Relaxed structures: CsSrH2F

Biaxial strain was applied to CsSrH2F in the (001) plane. Positive strain is tensile. The atoms and the rest of the lattice relaxed, so that the only stress is the imposed one.

CsSrH2F (P4/mmm), relaxed in LDA (Quantum ESPRESSO):
{"group": "P4/mmm", "cell": {"a": 4.708, "c": 4.644}, "sites": [["Cs", "1a", 0, 0, 0], ["F", "1c", 0.5, 0.5, 0], ["H", "2e", 0, 0.5, 0.5], ["Sr", "1d", 0.5, 0.5, 0.5]]}

CsSrH2F (P4/mmm), relaxed in r2SCAN+D3(BJ) (our DFT code):
{"group": "P4/mmm", "cell": {"a": 4.812, "c": 4.754}, "sites": [["Cs", "1a", 0, 0, 0], ["F", "1c", 0.5, 0.5, 0], ["H", "2e", 0, 0.5, 0.5], ["Sr", "1d", 0.5, 0.5, 0.5]]}

CsSrH2F (P4/mmm), relaxed in OFR2 (VASP):
{"group": "P4/mmm", "cell": {"a": 4.791, "c": 4.741}, "sites": [["Cs", "1a", 0, 0, 0], ["F", "1c", 0.5, 0.5, 0], ["H", "2e", 0, 0.5, 0.5], ["Sr", "1d", 0.5, 0.5, 0.5]]}

CsSrH2F (P4/mmm), +1% biaxial strain in the (001) plane, relaxed in r2SCAN (our DFT code):
{"group": "P4/mmm", "cell": {"a": 4.895, "c": 4.754}, "sites": [["Cs", "1a", 0, 0, 0], ["F", "1c", 0.5, 0.5, 0], ["H", "2e", 0, 0.5, 0.5], ["Sr", "1d", 0.5, 0.5, 0.5]]}

CsSrH2F (P4/mmm), +1% biaxial strain in the (001) plane, relaxed in PBEsol (VASP):
{"group": "P4/mmm", "cell": {"a": 4.847, "c": 4.719}, "sites": [["Cs", "1a", 0, 0, 0], ["F", "1c", 0.5, 0.5, 0], ["H", "2e", 0, 0.5, 0.5], ["Sr", "1d", 0.5, 0.5, 0.5]]}

CsSrH2F (P4/mmm), +1% biaxial strain in the (001) plane, relaxed in OFR2 (VASP):
{"group": "P4/mmm", "cell": {"a": 4.839, "c": 4.729}, "sites": [["Cs", "1a", 0, 0, 0], ["F", "1c", 0.5, 0.5, 0], ["H", "2e", 0, 0.5, 0.5], ["Sr", "1d", 0.5, 0.5, 0.5]]}

CsSrH2F (P4/mmm), +2% biaxial strain in the (001) plane, relaxed in r2SCAN (our DFT code):
{"group": "P4/mmm", "cell": {"a": 4.943, "c": 4.742}, "sites": [["Cs", "1a", 0, 0, 0], ["F", "1c", 0.5, 0.5, 0], ["H", "2e", 0, 0.5, 0.5], ["Sr", "1d", 0.5, 0.5, 0.5]]}

CsSrH2F (P4/mmm), +2% biaxial strain in the (001) plane, relaxed in PBEsol (VASP):
{"group": "P4/mmm", "cell": {"a": 4.895, "c": 4.708}, "sites": [["Cs", "1a", 0, 0, 0], ["F", "1c", 0.5, 0.5, 0], ["H", "2e", 0, 0.5, 0.5], ["Sr", "1d", 0.5, 0.5, 0.5]]}

CsSrH2F (P4/mmm), +2% biaxial strain in the (001) plane, relaxed in OFR2 (VASP):
{"group": "P4/mmm", "cell": {"a": 4.887, "c": 4.718}, "sites": [["Cs", "1a", 0, 0, 0], ["F", "1c", 0.5, 0.5, 0], ["H", "2e", 0, 0.5, 0.5], ["Sr", "1d", 0.5, 0.5, 0.5]]}

CsSrH2F (P4/mmm), +3% biaxial strain in the (001) plane, relaxed in r2SCAN (our DFT code):
{"group": "P4/mmm", "cell": {"a": 4.992, "c": 4.731}, "sites": [["Cs", "1a", 0, 0, 0], ["F", "1c", 0.5, 0.5, 0], ["H", "2e", 0, 0.5, 0.5], ["Sr", "1d", 0.5, 0.5, 0.5]]}

CsSrH2F (P4/mmm), +3% biaxial strain in the (001) plane, relaxed in PBEsol (VASP):
{"group": "P4/mmm", "cell": {"a": 4.943, "c": 4.697}, "sites": [["Cs", "1a", 0, 0, 0], ["F", "1c", 0.5, 0.5, 0], ["H", "2e", 0, 0.5, 0.5], ["Sr", "1d", 0.5, 0.5, 0.5]]}

CsSrH2F (P4/mmm), +3% biaxial strain in the (001) plane, relaxed in LDA (Quantum ESPRESSO):
{"group": "P4/mmm", "cell": {"a": 4.849, "c": 4.613}, "sites": [["Cs", "1a", 0, 0, 0], ["F", "1c", 0.5, 0.5, 0], ["H", "2e", 0, 0.5, 0.5], ["Sr", "1d", 0.5, 0.5, 0.5]]}

CsSrH2F (P4/mmm), +3% biaxial strain in the (001) plane, relaxed in r2SCAN+D3(BJ) (our DFT code):
{"group": "P4/mmm", "cell": {"a": 4.956, "c": 4.72}, "sites": [["Cs", "1a", 0, 0, 0], ["F", "1c", 0.5, 0.5, 0], ["H", "2e", 0, 0.5, 0.5], ["Sr", "1d", 0.5, 0.5, 0.5]]}

CsSrH2F (P4/mmm), +3% biaxial strain in the (001) plane, relaxed in OFR2 (VASP):
{"group": "P4/mmm", "cell": {"a": 4.935, "c": 4.706}, "sites": [["Cs", "1a", 0, 0, 0], ["F", "1c", 0.5, 0.5, 0], ["H", "2e", 0, 0.5, 0.5], ["Sr", "1d", 0.5, 0.5, 0.5]]}

CsSrH2F (P4/mmm), +3% biaxial strain in the (001) plane, other dimensions held, relaxed in r2SCAN (our DFT code):
{"group": "P4/mmm", "cell": {"a": 4.992, "c": 4.767}, "sites": [["Cs", "1a", 0, 0, 0], ["F", "1c", 0.5, 0.5, 0], ["H", "2e", 0, 0.5, 0.5], ["Sr", "1d", 0.5, 0.5, 0.5]]}

CsSrH2F (P4/mmm), +3% biaxial strain in the (001) plane, other dimensions held, relaxed in PBEsol (VASP):
{"group": "P4/mmm", "cell": {"a": 4.943, "c": 4.73}, "sites": [["Cs", "1a", 0, 0, 0], ["F", "1c", 0.5, 0.5, 0], ["H", "2e", 0, 0.5, 0.5], ["Sr", "1d", 0.5, 0.5, 0.5]]}

CsSrH2F (P4/mmm), +3% biaxial strain in the (001) plane, other dimensions held, relaxed in OFR2 (VASP):
{"group": "P4/mmm", "cell": {"a": 4.935, "c": 4.741}, "sites": [["Cs", "1a", 0, 0, 0], ["F", "1c", 0.5, 0.5, 0], ["H", "2e", 0, 0.5, 0.5], ["Sr", "1d", 0.5, 0.5, 0.5]]}
